Relaxed structures: Mo2SeTe3

Biaxial strain was applied to Mo2SeTe3 in the (0001) plane. Positive strain is tensile. The atoms and the rest of the lattice relaxed, so that the only stress is the imposed one.

Mo2SeTe3 (P3m1), -2.25% biaxial strain in the (0001) plane, relaxed in PBE+D3(BJ) (VASP):
{"group": "P3m1", "cell": {"a": 3.362, "c": 13.581}, "sites": [["Mo", "1a", 0, 0, 0.754], ["Mo", "1c", "2/3", "1/3", 0.2396], ["Se", "1a", 0, 0, 0.1196], ["Te", "1a", 0, 0, 0.3785], ["Te", "1c", "2/3", "1/3", 0.6164], ["Te", "1c", "2/3", "1/3", 0.892]]}

Mo2SeTe3 (P3m1), -2.25% biaxial strain in the (0001) plane, other dimensions held, relaxed in PBE+D3(BJ) (VASP):
{"group": "P3m1", "cell": {"a": 3.362, "c": 13.443}, "sites": [["Mo", "1a", 0, 0, 0.754], ["Mo", "1c", "2/3", "1/3", 0.2395], ["Se", "1a", 0, 0, 0.1184], ["Te", "1a", 0, 0, 0.3796], ["Te", "1c", "2/3", "1/3", 0.6152], ["Te", "1c", "2/3", "1/3", 0.8932]]}
